Relaxed structures: MoW2O8

The amount of N in MoW2O8 was varied, by putting it in place of one O atom (site 2 of 6) in cells of 22 and 11 atoms. In each cell the atoms and the lattice relaxed.

MoW2O8 (Amm2), relaxed in PBEsol:
{"group": "Amm2", "cell": {"a": 3.779, "b": 6.513, "c": 10.139}, "sites": [["Mo", "2a", 0, 0, 0.3156], ["O", "2a", 0, 0, 0.5004], ["O", "2b", 0.5, 0, 0.0014], ["O", "2b", 0.5, 0, 0.3088], ["O", "2b", 0.5, 0, 0.6929], ["O", "4d", 0, 0.1875, 0.8541], ["O", "4d", 0, 0.1944, 0.1426], ["W", "2a", 0, 0, 0.0013], ["W", "2a", 0, 0, 0.6861]]}

MoW2O8 (Amm2), relaxed in HSE06:
{"group": "Amm2", "cell": {"a": 3.76, "b": 6.51, "c": 10.121}, "sites": [["Mo", "2a", 0, 0, 0.3164], ["O", "2a", 0, 0, 0.5011], ["O", "2b", 0.5, 0, 0.0012], ["O", "2b", 0.5, 0, 0.3103], ["O", "2b", 0.5, 0, 0.6927], ["O", "4d", 0, 0.1863, 0.8543], ["O", "4d", 0, 0.1934, 0.1416], ["W", "2a", 0, 0, 0.0013], ["W", "2a", 0, 0, 0.6851]]}

MoW2O8 (Amm2), relaxed in HSEsol:
{"group": "Amm2", "cell": {"a": 3.744, "b": 6.463, "c": 10.064}, "sites": [["Mo", "2a", 0, 0, 0.3156], ["O", "2a", 0, 0, 0.5011], ["O", "2b", 0.5, 0, 0.0012], ["O", "2b", 0.5, 0, 0.3098], ["O", "2b", 0.5, 0, 0.6933], ["O", "4d", 0, 0.1872, 0.8543], ["O", "4d", 0, 0.1935, 0.142], ["W", "2a", 0, 0, 0.0011], ["W", "2a", 0, 0, 0.6853]]}

N substituting for O (site 2 of 6) in MoW2O8 (Amm2), 6.25% N, relaxed in r2SCAN:
22
Lattice="0 -6.5111 0.0006 3.7761 -3.256 5.1016 -3.7761 -3.256 5.1016" pbc="T T T"
O 0 -3.278 0.031
O 0 -1.233 1.423
O 0 -5.242 1.491
W 0 -3.239 1.88
O -1.893 -6.524 3.155
Mo 0 -6.491 3.189
O 1.893 -6.524 3.155
O 0 -8.526 3.58
N 0 -4.567 3.707
W 0 -3.306 4.995
O -1.903 -9.689 5.103
O 1.903 -9.689 5.103
O 0 -6.576 5.147
O 0 -4.482 6.541
O 0 -8.535 6.653
W 0 -6.548 6.967
O -1.887 -6.507 7.085
O 1.887 -6.507 7.085
Mo 0 -9.765 8.285
O 0 -11.8 8.684
O 0 -7.751 8.788
W 0 -12.983 10.195

N substituting for O (site 2 of 6) in MoW2O8 (Amm2), 6.25% N, relaxed in PBEsol:
22
Lattice="0 -6.5036 -0.0019 3.777 -3.2504 5.0796 -3.777 -3.2504 5.0796" pbc="T T T"
O 0 -3.27 0.02
O 0 -1.241 1.427
O 0 -5.228 1.477
W 0 -3.239 1.889
O -1.893 -6.513 3.135
O 1.893 -6.513 3.135
Mo 0 -6.477 3.176
O 0 -8.505 3.573
N 0 -4.559 3.676
W 0 -3.292 4.984
O -1.903 -9.692 5.078
O 1.903 -9.692 5.078
O 0 -6.555 5.11
O 0 -4.483 6.519
O 0 -8.521 6.613
W 0 -6.532 6.945
O -1.887 -6.496 7.049
O 1.887 -6.496 7.049
Mo 0 -9.753 8.255
O 0 -11.779 8.649
O 0 -7.743 8.737
W 0 -12.973 10.154

N substituting for O (site 2 of 6) in MoW2O8 (Amm2), 6.25% N, relaxed in HSE06:
22
Lattice="0 -6.4914 0.0054 3.7573 -3.25 5.0875 -3.7573 -3.25 5.0875" pbc="T T T"
O 0 -3.271 0.038
O 0 -1.222 1.421
O 0 -5.235 1.502
W 0 -3.23 1.868
O -1.884 -6.506 3.155
Mo 0 -6.481 3.178
O 1.884 -6.506 3.155
O 0 -8.504 3.568
N 0 -4.565 3.709
W 0 -3.302 4.974
O -1.897 -9.66 5.089
O 1.897 -9.66 5.089
O 0 -6.56 5.141
O 0 -4.463 6.527
O 0 -8.517 6.644
W 0 -6.535 6.942
O -1.878 -6.493 7.068
O 1.878 -6.493 7.068
Mo 0 -9.741 8.259
O 0 -11.768 8.661
O 0 -7.738 8.77
W 0 -12.948 10.164

N substituting for O (site 2 of 6) in MoW2O8 (Amm2), 6.25% N, relaxed in HSEsol:
22
Lattice="0 -6.4478 0.0025 3.7411 -3.2259 5.0515 -3.7411 -3.2259 5.0515" pbc="T T T"
O 0 -3.249 0.03
O 0 -1.22 1.413
O 0 -5.195 1.484
W 0 -3.21 1.866
O -1.876 -6.46 3.123
O 1.876 -6.46 3.123
Mo 0 -6.433 3.154
O 0 -8.44 3.545
N 0 -4.526 3.67
W 0 -3.272 4.947
O -1.887 -9.597 5.054
O 1.887 -9.597 5.054
O 0 -6.51 5.093
O 0 -4.44 6.483
O 0 -8.457 6.59
W 0 -6.484 6.899
O -1.869 -6.444 7.018
O 1.869 -6.444 7.018
Mo 0 -9.675 8.205
O 0 -11.686 8.599
O 0 -7.683 8.7
W 0 -12.861 10.094

N substituting for O (site 2 of 6) in MoW2O8 (Amm2), 12.5% N, relaxed in r2SCAN (doubtful: the result may have an error that comes from the set-up or the analysis):
11
Lattice="3.7615 0 0 0 3.1767 5.1596 0 -3.2828 5.2267" pbc="T T T"
Mo 0 -0.058 3.197
O 1.881 -0.094 3.201
O 0 -2.046 3.58
N 0 1.828 3.883
O 1.881 -3.004 5.224
O 0 -0.175 5.262
O 0 1.997 6.603
O 0 -2.052 6.877
W 0 -0.093 7.047
O 1.881 -0.058 7.23
W 0 -0.113 10.248

N substituting for O (site 2 of 6) in MoW2O8 (Amm2), 12.5% N, relaxed in PBEsol (doubtful: the result may have an error that comes from the set-up or the analysis):
11
Lattice="3.7673 0 0 0 3.1954 5.1207 0 -3.274 5.17" pbc="T T T"
O 1.884 -0.081 3.171
Mo 0 -0.04 3.175
O 0 -2.028 3.563
N 0 1.847 3.818
O 1.884 -3.041 5.165
O 0 -0.139 5.203
O 0 2.008 6.559
O 0 -2.039 6.787
W 0 -0.07 7.007
O 1.884 -0.036 7.162
W 0 -0.087 10.158

N substituting for O (site 2 of 6) in MoW2O8 (Amm2), 12.5% N, relaxed in HSE06 (doubtful: the result may have an error that comes from the set-up or the analysis):
11
Lattice="3.7426 0 0 0 3.1675 5.1494 0 -3.2684 5.2133" pbc="T T T"
Mo 0 -0.059 3.188
O 1.871 -0.091 3.195
O 0 -2.033 3.564
N 0 1.82 3.885
O 1.871 -2.987 5.204
O 0 -0.169 5.254
O 0 1.994 6.587
O 0 -2.04 6.871
W 0 -0.088 7.025
O 1.871 -0.056 7.213
W 0 -0.114 10.224

N substituting for O (site 2 of 6) in MoW2O8 (Amm2), 12.5% N, relaxed in HSEsol (doubtful: the result may have an error that comes from the set-up or the analysis):
11
Lattice="3.7276 0 0 0 3.1597 5.1019 0 -3.244 5.1552" pbc="T T T"
Mo 0 -0.052 3.159
O 1.864 -0.086 3.161
O 0 -2.013 3.533
N 0 1.825 3.827
O 1.864 -2.968 5.149
O 0 -0.155 5.193
O 0 1.983 6.526
O 0 -2.027 6.785
W 0 -0.077 6.968
O 1.864 -0.045 7.146
W 0 -0.093 10.123
